Computed properties of Nb5Rh (Cmmm)

The starting structure is a calculated one from the Alexandria database (agm001193845).

r2SCAN: meta-GGA DFT (our DFT code), gave the structure
HSE06: hybrid DFT (our DFT code), relaxed for itself
PBEsol: plane-wave DFT (Quantum ESPRESSO), relaxed for itself
RPA@r2SCAN: random-phase approximation (VASP), at the r2SCAN geometry

Computing times, on virtual CPUs of a shared AMD EPYC server
Method | k-points | One run
r2SCAN (our DFT code) | 8×8×11 | 47 s on 1 CPU
r2SCAN (GPAW) | 8×8×11 | not given
PBEsol (Quantum ESPRESSO) | 8×8×11 | not given
revTPSS (VASP) | 8×8×11 | not given
TM (VASP) | 8×8×11 | not given
HSEsol (our DFT code) | 7×7×9 | 46 s on 6 CPUs
HSE06 (our DFT code) | 7×7×9 | 47 s on 6 CPUs
RPA@r2SCAN (VASP) | n/a | not given
One run is the wall time to compute the 6-atom cell from scratch, at fixed geometry with those k-points, plus any analysis of its bands, orbitals and charges, which differs between methods. The RPA's time for a cell covers about twenty starts of its program, on the primitive cell and several k-meshes, which count as one run.

The RPA's numerical error is about 5 meV per atom in a crystal with a clear gap and 15 in one without, or at times three times that, so it doesn't resolve smaller differences. HSE06 tends to make a metal's bands too wide and its moments too large, so a GGA is often nearer to measurement. The density of states is a broadened average over interpolated bands, and can be 20% or more from the value at the Fermi level itself.

The crystal is orthorhombic, Cmmm (No. 65), with a = 4.617 Å, b = 13.648 Å, c = 3.274 Å. Its sites are Nb 2a (0, 0, 0), 4i (0, 0.3356, 0), 4j (0, 0.1642, 1/2); Rh 2c (0, 1/2, 1/2).

Formation energy (eV/atom): r2SCAN gives −0.199, HSE06 gives −0.239, PBEsol gives −0.186, RPA@r2SCAN gives −0.189
Volume per atom (Å³): r2SCAN gives 17.19, HSE06 gives 16.97, PBEsol gives 16.74
Density of states at E_F (states/eV per atom): r2SCAN gives 0.79, HSE06 gives 0.64, PBEsol gives 0.82

It has no band gap in r2SCAN, and the states at the Fermi level are mainly Nb d. It has none in HSEsol or HSE06 either.

At 0 K, the machine-learned potential SevenNet-l3i5 finds no imaginary vibration in a supercell of 24 atoms.